Relaxed structures: W2MoO9

Biaxial strain was applied to W2MoO9 in the (001) plane. Positive strain is tensile. Indices refer to the conventional cell of the ordered crystal (Cmmm). On the hexagonal axes of the simpler crystal in which Mo and W aren't told apart, (001) is of the type {0001}. The atoms and the rest of the lattice relaxed, so that the only stress is the imposed one.

W2MoO9 (Cmmm), -1.6% biaxial strain in the (001) plane, relaxed in PBEsol (VASP):
{"group": "Cmmm", "cell": {"a": 7.289, "b": 12.592, "c": 3.81}, "sites": [["Mo", "2b", 0, 0.5, 0], ["O", "2c", 0, 0.5, 0.5], ["O", "4f", 0.25, 0.25, 0.5], ["O", "4i", 0, 0.2113, 0], ["O", "8p", 0.1807, 0.3942, 0], ["W", "4e", 0.25, 0.25, 0]]}

W2MoO9 (Cmmm), -0.8% biaxial strain in the (001) plane, relaxed in PBEsol (VASP):
{"group": "Cmmm", "cell": {"a": 7.348, "b": 12.695, "c": 3.806}, "sites": [["Mo", "2b", 0, 0.5, 0], ["O", "2c", 0, 0.5, 0.5], ["O", "4f", 0.25, 0.25, 0.5], ["O", "4i", 0, 0.2128, 0], ["O", "8p", 0.1787, 0.3935, 0], ["W", "4e", 0.25, 0.25, 0]]}

W2MoO9 (Cmmm), +0.8% biaxial strain in the (001) plane, relaxed in PBEsol (VASP):
{"group": "Cmmm", "cell": {"a": 7.466, "b": 12.899, "c": 3.799}, "sites": [["Mo", "2b", 0, 0.5, 0], ["O", "2c", 0, 0.5, 0.5], ["O", "4f", 0.25, 0.25, 0.5], ["O", "4i", 0, 0.2155, 0], ["O", "8p", 0.1753, 0.3922, 0], ["W", "4e", 0.25, 0.25, 0]]}

W2MoO9 (Cmmm), +1.6% biaxial strain in the (001) plane, relaxed in PBEsol (VASP):
{"group": "Cmmm", "cell": {"a": 7.526, "b": 13.002, "c": 3.796}, "sites": [["Mo", "2b", 0, 0.5, 0], ["O", "2c", 0, 0.5, 0.5], ["O", "4f", 0.25, 0.25, 0.5], ["O", "4i", 0, 0.2166, 0], ["O", "8p", 0.1737, 0.3916, 0], ["W", "4e", 0.25, 0.25, 0]]}

W2MoO9 (Cmmm), +1.6% biaxial strain in the (001) plane, other dimensions held, relaxed in PBEsol (VASP):
{"group": "Cmmm", "cell": {"a": 7.526, "b": 13.002, "c": 3.803}, "sites": [["Mo", "2b", 0, 0.5, 0], ["O", "2c", 0, 0.5, 0.5], ["O", "4f", 0.25, 0.25, 0.5], ["O", "4i", 0, 0.2167, 0], ["O", "8p", 0.1737, 0.3916, 0], ["W", "4e", 0.25, 0.25, 0]]}
